Crystal record: Hf2CTe (R-3m)

Hf2CTe was built from Hf2CSe (R-3m) by replacing Se by Te.

Method
Structure relaxed by r2SCAN in our DFT code. Relaxed separately: PBEsol (our DFT code).

Computing times, on virtual CPUs of a shared AMD EPYC server
Method | k-points | One run
r2SCAN (our DFT code) | 12×12×12 | 76 s on 1 CPU
PBEsol (our DFT code) | 12×12×12 | 45 s on 1 CPU
rSCAN (GPAW) | 12×12×12 | not given
r2SCAN-L (VASP) | 12×12×12 | not given
HSE06 (our DFT code) | 10×10×10 | 38 s on 8 CPUs
HSEsol (our DFT code) | 10×10×10 | 42 s on 8 CPUs
One run is the wall time to compute the 4-atom cell from scratch, at fixed geometry with those k-points, plus any analysis of its bands, orbitals and charges, which differs between methods.

The formation energy's elemental references include diamond-cubic C. The plasma energy is the unscreened one, from the bands' slopes on the Fermi surface, which was sampled on a fine grid of its own, and not on the k-mesh. It is not the plasmon's energy, which is shifted by transitions between bands. Among metals that have been measured, Drude fits to optical data mostly come within 10% of such values for simple and noble metals. They are up to about 40% lower for transition metals and their compounds, and lower still for strongly correlated ones. The mean over directions is a root mean square, and can be far from the value in any one direction: here the values in the basal plane and along c differ by a factor of up to 2.0. Spin-orbit coupling can matter with Hf: in tests on metals with 5d elements, it lowered the plasma energy by 5% typically and 17% at most. The resistivity is only the part that phonons cause in a perfect, ordered crystal, by the Boltzmann equation with harmonic phonons and no thermal expansion. In tests, half of 74 compounds measured 1.1 to 2 times r2SCAN's value, or 1.2 to 2.1 times PBEsol's, in part from their defects. A quarter measured more, carbides often several times as much, and a few about a third less than was computed. Spin-orbit coupling is left out, and can matter with Hf: in tests with Ta, W, Re, Ir and Pt, leaving it out put the resistivity 4 to 36% low. The mean over directions is the inverse of the mean conductivity, and is near a polycrystal's value.

Structure
data_Hf2CTe
_symmetry_space_group_name_H-M 'R-3m'
_symmetry_Int_Tables_number 166
_cell_length_a 3.531
_cell_length_b 3.531
_cell_length_c 19.797
_cell_angle_alpha 90
_cell_angle_beta 90
_cell_angle_gamma 120
loop_
_atom_site_label
_atom_site_fract_x
_atom_site_fract_y
_atom_site_fract_z
C1 0 0 0
Te1 0 0 0.5
Hf1 0 0 0.2765

Properties
Property | r2SCAN | PBEsol
Formation energy (eV/atom) | −0.900 | −0.847
Volume per atom (Å³) | 17.81 | 17.32
Resistivity from phonons at 300 K (mean over directions), in μΩ cm | 37.1 | 29.2
Drude plasma energy (mean over directions), in eV | 2.91 | 3.26

It has no band gap in r2SCAN, and the states at the Fermi level are mainly Hf d. It has none in HSE06 or HSEsol either.

Stability
At 0 K, r2SCAN finds no imaginary vibration in a supercell of 500 atoms.